Relaxed structures: In3GaPAs3

Films of In3GaPAs3 with (010) faces were cut to different thicknesses. Each has the bulk's composition, and bare surfaces. Indices refer to the conventional cell of the ordered crystal (Cm). The in-plane lattice was held at the bulk's, and all atoms relaxed.

In3GaPAs3 (Cm), relaxed in HSE06:
{"group": "Cm", "cell": {"a": 13.952, "b": 4.207, "c": 7.284, "beta": 99.88}, "sites": [["As", "2a", 0.0057, 0, 0.0159], ["As", "2a", 0.2405, 0.5, 0.2495], ["As", "2a", 0.2517, 0, 0.7482], ["Ga", "2a", 0.0609, 0.5, 0.1948], ["In", "2a", 0.0605, 0, 0.6799], ["In", "2a", 0.3137, 0.5, 0.9432], ["In", "2a", 0.3154, 0, 0.4324], ["P", "2a", 0.0017, 0.5, 0.4861]]}

The (010) surface of In3GaPAs3 (Cm), 4.2 Å film, relaxed in HSE06:
16
Lattice="7.2841 0.0019 0 -2.3964 13.7451 0 0 0 15.096" pbc="T T F"
As 1.4 3.476 6.053
As -1.108 6.98 6.213
As 3.818 10.623 6.271
P 3.939 0.05 6.481
In 1.078 5.844 7.112
In 3.489 2.427 7.216
In -1.409 9.351 7.283
Ga 3.48 12.799 7.332
In -0.21 2.478 7.813
Ga 4.678 5.927 7.764
In 2.29 9.3 7.88
In -0.12 12.717 7.985
P 2.741 6.923 8.615
As 5.016 3.75 8.825
As 0.09 0.107 8.883
As 0.202 10.348 9.043

The (010) surface of In3GaPAs3 (Cm), 4.2 Å film, relaxed in PBEsol:
16
Lattice="7.2561 0.0001 0 -2.3906 13.6989 0 0 0 15.096" pbc="T T F"
As 1.398 3.465 6.042
As -1.103 6.96 6.206
As 3.802 10.593 6.263
P 3.931 0.048 6.469
In 1.07 5.819 7.126
In 3.47 2.414 7.231
In -1.413 9.318 7.299
Ga 3.463 12.754 7.343
In -0.218 2.469 7.797
Ga 4.658 5.905 7.753
In 2.275 9.263 7.865
In -0.125 12.669 7.97
P 2.736 6.898 8.627
As 4.997 3.744 8.833
As 0.092 0.11 8.89
As 0.202 10.314 9.054

The (010) surface of In3GaPAs3 (Cm), 4.2 Å film, relaxed in r2SCAN:
16
Lattice="7.2819 0.0026 0 -2.3944 13.7401 0 0 0 15.096" pbc="T T F"
As 1.401 3.474 6.049
As -1.111 6.975 6.222
As 3.819 10.627 6.273
P 3.945 0.049 6.481
In 1.078 5.839 7.115
In 3.486 2.427 7.22
In -1.411 9.348 7.29
Ga 3.481 12.795 7.33
In -0.214 2.478 7.806
Ga 4.678 5.925 7.766
In 2.289 9.297 7.876
In -0.119 12.709 7.981
P 2.748 6.919 8.615
As 5.016 3.757 8.823
As 0.086 0.105 8.874
As 0.204 10.344 9.047

The (010) surface of In3GaPAs3 (Cm), 6.3 Å film, relaxed in HSE06:
24
Lattice="7.2841 0.0019 0 -2.3964 13.7451 0 0 0 17.1921" pbc="T T F"
As 1.239 3.383 6.17
As 3.551 10.459 6.21
As 5.963 6.78 6.338
P 1.398 13.703 6.346
In 3.57 2.424 6.825
In -1.454 9.345 6.803
In 1.1 5.897 6.871
Ga 3.451 12.78 6.945
As 0.098 0.058 8.596
In 0.242 2.733 8.596
As 5.049 3.692 8.596
Ga 5.018 6.201 8.596
P 2.703 6.956 8.596
In 2.656 9.558 8.596
As 0.154 10.387 8.596
In 0.281 13.023 8.596
Ga 3.451 12.78 10.247
In 1.1 5.897 10.321
In 3.57 2.424 10.367
In -1.454 9.345 10.389
P 1.398 13.703 10.846
As 5.963 6.78 10.854
As 1.239 3.383 11.022
As 3.551 10.459 10.982

The (010) surface of In3GaPAs3 (Cm), 6.3 Å film, relaxed in PBEsol:
24
Lattice="7.2561 0.0001 0 -2.3906 13.6989 0 0 0 17.1921" pbc="T T F"
As 1.227 3.365 6.167
As 3.522 10.425 6.209
As 5.925 6.742 6.337
P 1.39 13.648 6.338
In 3.553 2.41 6.845
In -1.463 9.306 6.823
In 1.088 5.872 6.892
Ga 3.434 12.734 6.965
As 0.11 0.065 8.596
In 0.259 2.738 8.596
As 5.038 3.692 8.596
Ga 5.009 6.193 8.596
P 2.703 6.937 8.596
In 2.659 9.532 8.596
As 0.158 10.358 8.596
In 0.299 12.992 8.596
Ga 3.434 12.734 10.227
In 3.553 2.41 10.347
In 1.088 5.872 10.3
In -1.463 9.306 10.37
As 5.925 6.742 10.855
P 1.39 13.648 10.854
As 1.227 3.365 11.026
As 3.522 10.425 10.983

The (010) surface of In3GaPAs3 (Cm), 6.3 Å film, relaxed in r2SCAN:
24
Lattice="7.2819 0.0026 0 -2.3944 13.7401 0 0 0 17.1921" pbc="T T F"
As 1.237 3.378 6.168
As 3.55 10.464 6.209
As 5.955 6.774 6.341
P 1.405 13.695 6.343
In 3.572 2.425 6.824
In -1.455 9.341 6.801
In 1.098 5.893 6.869
Ga 3.449 12.774 6.947
As 0.092 0.054 8.596
In 0.244 2.732 8.596
As 5.049 3.699 8.596
Ga 5.019 6.201 8.596
P 2.709 6.953 8.596
In 2.662 9.558 8.596
As 0.157 10.382 8.596
In 0.282 13.019 8.596
Ga 3.449 12.774 10.245
In 1.098 5.893 10.323
In 3.572 2.425 10.369
In -1.455 9.341 10.391
P 1.405 13.695 10.849
As 5.955 6.774 10.851
As 1.237 3.378 11.024
As 3.55 10.464 10.983

The (010) surface of In3GaPAs3 (Cm), 8.4 Å film, relaxed in HSE06:
32
Lattice="7.2841 0.0019 0 -2.3964 13.7451 0 0 0 19.2881" pbc="T T F"
As 1.222 3.392 6.073
As 3.601 10.475 6.155
As 5.97 6.794 6.341
P 1.391 13.691 6.38
In 3.472 2.393 6.933
In 1.052 5.842 6.981
In -1.473 9.333 6.951
Ga 3.418 12.735 7.056
In 0.091 2.642 8.354
In 2.602 9.502 8.418
Ga 4.932 6.132 8.486
In 0.198 12.979 8.525
P 2.663 6.93 8.611
As 0.028 0.011 8.685
As 4.956 3.645 8.658
As 0.137 10.352 8.713
As 1.336 3.48 10.575
As -1.17 6.883 10.603
As 3.758 10.517 10.63
P 3.861 0.057 10.677
In 1.396 6.106 10.763
Ga 3.734 13.005 10.802
In 3.8 2.629 10.871
In -1.108 9.514 10.935
Ga 4.616 5.863 12.232
In -0.274 2.46 12.337
In -0.146 12.714 12.307
In 2.274 9.265 12.355
P 2.59 6.819 12.908
As 4.772 13.667 12.947
As 4.799 3.602 13.133
As 0.024 10.265 13.215

The (010) surface of In3GaPAs3 (Cm), 8.4 Å film, relaxed in PBEsol:
32
Lattice="7.2561 0.0001 0 -2.3906 13.6989 0 0 0 19.2881" pbc="T T F"
As 1.215 3.379 6.069
As 3.576 10.44 6.15
As 5.94 6.762 6.351
P 1.38 13.637 6.384
In 3.449 2.379 6.968
In 1.042 5.814 7.012
In -1.483 9.298 6.982
Ga 3.395 12.684 7.076
In 0.092 2.635 8.348
In 2.598 9.472 8.415
Ga 4.919 6.119 8.496
In 0.202 12.94 8.537
P 2.663 6.91 8.617
As 0.032 0.012 8.689
As 4.94 3.642 8.674
As 0.139 10.318 8.728
As 1.334 3.469 10.56
As -1.163 6.861 10.599
As 3.745 10.492 10.615
P 3.859 0.06 10.671
In 1.398 6.091 10.751
Ga 3.724 12.968 10.792
In 3.793 2.623 10.873
In -1.103 9.485 10.941
Ga 4.591 5.834 12.212
In -0.288 2.448 12.306
In 2.254 9.228 12.321
In -0.153 12.663 12.276
P 2.575 6.788 12.905
As 4.744 13.612 12.938
As 4.771 3.591 13.138
As 0.019 10.228 13.219

The (010) surface of In3GaPAs3 (Cm), 8.4 Å film, relaxed in r2SCAN:
32
Lattice="7.2819 0.0026 0 -2.3944 13.7401 0 0 0 19.2881" pbc="T T F"
As 1.221 3.388 6.068
As 3.598 10.479 6.155
As 5.962 6.787 6.352
P 1.397 13.683 6.378
In 3.471 2.393 6.931
In 1.052 5.838 6.98
In -1.474 9.329 6.952
Ga 3.416 12.73 7.054
In 0.091 2.641 8.35
In 2.607 9.502 8.42
Ga 4.933 6.132 8.494
In 0.199 12.974 8.527
P 2.67 6.927 8.61
As 0.023 0.008 8.678
As 4.956 3.651 8.656
As 0.14 10.347 8.714
As 1.337 3.476 10.574
As -1.174 6.878 10.61
As 3.759 10.521 10.633
P 3.867 0.057 10.678
In 1.396 6.104 10.761
Ga 3.735 13.002 10.794
In 3.805 2.632 10.869
In -1.106 9.511 10.938
Ga 4.613 5.86 12.234
In -0.277 2.459 12.336
In -0.145 12.708 12.309
In 2.274 9.263 12.357
P 2.594 6.813 12.91
As 4.765 13.657 12.936
As 4.796 3.609 13.133
As 0.024 10.259 13.221

The (010) surface of In3GaPAs3 (Cm), 10.5 Å film, relaxed in HSE06:
40
Lattice="7.2841 0.0019 0 -2.3964 13.7451 0 0 0 21.3842" pbc="T T F"
As 1.183 3.362 6.122
As 3.532 10.454 6.164
As 5.933 6.75 6.38
P 1.362 13.67 6.377
In 3.464 2.375 6.881
In -1.525 9.305 6.86
In 1.033 5.824 6.98
Ga 3.392 12.727 7.034
In 0.113 2.647 8.459
In 2.58 9.496 8.467
As 4.969 3.645 8.567
Ga 4.93 6.128 8.563
P 2.655 6.923 8.602
As 0.113 10.353 8.566
In 0.19 12.975 8.556
As 0.024 0.004 8.654
P 3.827 0.03 10.692
In 3.812 2.603 10.692
As 1.318 3.455 10.692
In 1.37 6.107 10.692
As 6.06 6.846 10.692
In -1.163 9.493 10.692
As 3.677 10.474 10.692
Ga 3.694 12.965 10.692
As 0.024 0.004 12.73
As 4.969 3.645 12.817
Ga 4.93 6.128 12.821
P 2.655 6.923 12.782
As 0.113 10.353 12.819
In 0.19 12.975 12.828
In 0.113 2.647 12.926
In 2.58 9.496 12.917
In 1.033 5.824 14.404
Ga 3.392 12.727 14.35
In 3.464 2.375 14.503
In -1.525 9.305 14.524
As 5.933 6.75 15.004
P 1.362 13.67 15.008
As 3.532 10.454 15.22
As 1.183 3.362 15.262

The (010) surface of In3GaPAs3 (Cm), 10.5 Å film, relaxed in PBEsol:
40
Lattice="7.2561 0.0001 0 -2.3906 13.6989 0 0 0 21.3842" pbc="T T F"
As 1.17 3.347 6.127
As 3.501 10.419 6.169
As 5.9 6.712 6.394
P 1.352 13.614 6.382
In 3.439 2.357 6.914
In -1.541 9.265 6.89
In 1.023 5.795 7.018
Ga 3.371 12.677 7.062
In 0.118 2.645 8.466
In 2.574 9.468 8.476
As 4.952 3.642 8.575
Ga 4.915 6.113 8.577
P 2.656 6.904 8.613
As 0.111 10.32 8.571
In 0.197 12.936 8.568
As 0.031 0.007 8.662
P 3.824 0.03 10.692
In 3.804 2.593 10.692
As 1.318 3.444 10.692
In 1.368 6.091 10.692
As 6.038 6.819 10.692
In -1.161 9.461 10.692
As 3.66 10.448 10.692
Ga 3.684 12.927 10.692
As 0.031 0.007 12.722
As 4.952 3.642 12.809
Ga 4.915 6.113 12.808
P 2.656 6.904 12.771
As 0.111 10.32 12.813
In 0.197 12.936 12.816
In 0.118 2.645 12.918
In 2.574 9.468 12.908
Ga 3.371 12.677 14.322
In 1.023 5.795 14.366
In 3.439 2.357 14.47
In -1.541 9.265 14.494
As 5.9 6.712 14.99
P 1.352 13.614 15.003
As 3.501 10.419 15.215
As 1.17 3.347 15.257

The (010) surface of In3GaPAs3 (Cm), 10.5 Å film, relaxed in r2SCAN:
40
Lattice="7.2819 0.0026 0 -2.3944 13.7401 0 0 0 21.3842" pbc="T T F"
As 1.18 3.357 6.119
As 3.53 10.458 6.164
As 5.926 6.743 6.387
P 1.369 13.663 6.375
In 3.463 2.375 6.881
In -1.528 9.301 6.86
In 1.031 5.819 6.98
Ga 3.39 12.721 7.036
In 0.114 2.646 8.459
In 2.584 9.496 8.468
As 4.968 3.652 8.566
Ga 4.93 6.127 8.567
P 2.662 6.92 8.601
As 0.115 10.348 8.565
In 0.192 12.971 8.557
As 0.019 0 8.654
P 3.834 0.03 10.692
In 3.816 2.606 10.692
As 1.32 3.452 10.692
In 1.37 6.106 10.692
As 6.055 6.842 10.692
In -1.162 9.489 10.692
As 3.678 10.478 10.692
Ga 3.696 12.961 10.692
As 0.019 0 12.731
As 4.968 3.652 12.818
Ga 4.93 6.127 12.817
P 2.662 6.92 12.783
As 0.115 10.348 12.82
In 0.192 12.971 12.827
In 0.114 2.646 12.926
In 2.584 9.496 12.916
Ga 3.39 12.721 14.348
In 1.031 5.819 14.404
In 3.463 2.375 14.503
In -1.528 9.301 14.524
As 5.926 6.743 14.997
P 1.369 13.663 15.009
As 3.53 10.458 15.22
As 1.18 3.357 15.265
